Monoclinic Ag2HgSiSe2Te2 from first principles

This crystal was modelled from Ag2HgSiSe2Te2 (Fmm2) by rearranging the Se and Te atoms into a pattern of space group Pm.

Structure relaxed by r2SCAN in the program VASP. Also run on that structure: the hybrid HSE06 (VASP). Relaxed separately: PBEsol (VASP) and the machine-learned potential PET-MAD-S 1.6.

Computing times, on virtual CPUs of a shared AMD EPYC server
Method | k-points | One run
r2SCAN (VASP) | 5×5×4 | not given
r2SCAN (GPAW) | 5×5×4 | 20 min on 8 CPUs
PBEsol (VASP) | 5×5×4 | not given
TM (VASP) | 5×5×4 | not given
HSE06 (VASP) | 3×3×2 | not given
HSEsol (VASP) | 3×3×2 | not given
PET-MAD-S 1.6 | n/a | under 1 s on 1 CPU
One run is the wall time to compute the 16-atom cell from scratch, at fixed geometry with those k-points, plus any analysis of its bands, orbitals and charges, which differs between methods.

Spin-orbit coupling is left out of the properties listed below, though the crystal holds Hg and Te.

The crystal is monoclinic (Pm). Its primitive cell in POSCAR format:
Ag2HgSiSe2Te2
1.0
0 4.2682 -6.0893
0 4.3666 6.1609
8.6304 0 0
Si Se Te Ag Hg
2 4 4 4 2
Direct
0.2509 0.7732 0.5
0.7572 0.2765 0
0.1199 0.858 0.281
0.1199 0.858 0.719
0.5765 0.8918 0.5
0.0831 0.3736 0
0.6021 0.3834 0.7759
0.6021 0.3834 0.2241
0.1543 0.4139 0.5
0.6641 0.9201 0
0.74 0.7665 0.2765
0.2044 0.2203 0.7627
0.2044 0.2203 0.2373
0.74 0.7665 0.7235
0.7537 0.2954 0.5
0.2638 0.7626 0

Ag has 2 Se at 2.62 to 2.67 and 2 Te at 2.76 to 2.80 Å.

Method | Band gap (eV) | Formation energy (eV/atom) | Volume per atom (Å³) | Bulk modulus (GPa)
r2SCAN | 0.09 | −0.214 | 28.53 | n/a
HSE06 | 0.57 | n/a | n/a | n/a
PBEsol | 0.00 | −0.137 | 27.70 | n/a
PET-MAD-S 1.6 | n/a | −0.217 | 28.57 | 42

The r2SCAN gap is so narrow that the bands may be crossed or inverted.

At 0 K, PET-MAD-S 1.6 finds no imaginary vibration at the zone centre.